Orthorhombic LaCoAlGa from first principles

LaCoAlGa was modelled from YNiGa2 (Cmcm) by replacing 50% of the Ga by Al in an ordered pattern, then replacing Ni by Co, then replacing Y by La.

Method
The geometry is from PBEsol (our DFT code, 420 eV cutoff) under symmetry constraints. Values from the hybrid HSE06 (our DFT code), the machine-learned potential PET-OMat-S and r2SCAN (VASP) follow a separate relaxation.

Computing times, on virtual CPUs of a shared AMD EPYC server
Method | k-points | One run
PBEsol (our DFT code) | 9×9×5 | 58 s on 2 CPUs
r2SCAN (VASP) | 9×9×5 | not given
TM (VASP) | 9×9×5 | not given
HSE06 (our DFT code) | 7×7×4 | 2.5 min on 16 CPUs
PET-OMat-S | n/a | under 1 s on 1 CPU
One run is the wall time to compute the 8-atom cell from scratch, at fixed geometry with those k-points, plus any analysis of its bands, orbitals and charges, which differs between methods.

The properties listed below are for a state with no moment on Co. HSE06 tends to make a metal's bands too wide and its moments too large, so a GGA is often nearer to measurement. The density of states is a broadened average over interpolated bands, and can be 20% or more from the value at the Fermi level itself.

Properties
Property | PBEsol | HSE06 | PET-OMat-S | r2SCAN
Formation energy (eV/atom) | −0.514 | −0.383 | −0.499 | −0.473
Volume per atom (Å³) | 18.06 | 18.57 | 19.10 | 18.85
Bulk modulus (GPa) | n/a | n/a | 74 | n/a
Density of states at E_F (states/eV per atom) | 0.44 | 0.32 | n/a | 0.54

It has no band gap in PBEsol. It has none in HSE06 either. PBEsol in the program GPAW has no result, as it didn't converge within the allowed steps.

Stability
At 0 K, PET-OMat-S finds no imaginary vibration in a supercell of 64 atoms.

Structure
data_LaCoAlGa
_symmetry_space_group_name_H-M 'Cmc21'
_symmetry_Int_Tables_number 36
_cell_length_a 4.166
_cell_length_b 9.797
_cell_length_c 7.082
_cell_angle_alpha 90
_cell_angle_beta 90
_cell_angle_gamma 90
loop_
_atom_site_label
_atom_site_fract_x
_atom_site_fract_y
_atom_site_fract_z
Co1 0 0.2005 0.252
Al1 0 0.67 0.4449
Ga1 0 0.6639 0.0531
La1 0 0.0496 0.7501